Relaxed structures: In3PAs2

In In3PAs2, every In atom was replaced by Al or Ga. Each began in the structure of In3PAs2, and the atoms and the lattice relaxed within its symmetry.

Al3PAs2 (Imm2), relaxed in r2SCAN+D3(BJ) (GPAW):
{"group": "Imm2", "cell": {"a": 3.955, "b": 11.859, "c": 5.587}, "sites": [["Al", "2a", 0, 0, 0.7395], ["Al", "4d", 0, 0.3374, 0.7552], ["As", "4d", 0, 0.166, 0.9995], ["P", "2b", 0, 0.5, 0.001]]}

Ga3PAs2 (Imm2), relaxed in PBE (GPAW):
{"group": "Imm2", "cell": {"a": 4.028, "b": 12.074, "c": 5.686}, "sites": [["As", "4d", 0, 0.166, 0.0004], ["Ga", "2a", 0, 0, 0.2608], ["Ga", "4d", 0, 0.3377, 0.2447], ["P", "2b", 0, 0.5, 0.9991]]}

Ga3PAs2 (Imm2), relaxed in r2SCAN+D3(BJ) (GPAW):
{"group": "Imm2", "cell": {"a": 3.952, "b": 11.85, "c": 5.582}, "sites": [["As", "4d", 0, 0.166, 0.9996], ["Ga", "2a", 0, 0, 0.7399], ["Ga", "4d", 0, 0.3374, 0.755], ["P", "2b", 0, 0.5, 0.0008]]}

Ga3PAs2 (Imm2), held on the lattice of In3PAs2, relaxed in r2SCAN+D3(BJ) (GPAW):
{"group": "Imm2", "cell": {"a": 4.247, "b": 12.736, "c": 5.998}, "sites": [["As", "4d", 0, 0.1661, 0.0002], ["Ga", "2a", 0, 0, 0.7406], ["Ga", "4d", 0, 0.3377, 0.7548], ["P", "2b", 0, 0.5, 0.9993]]}
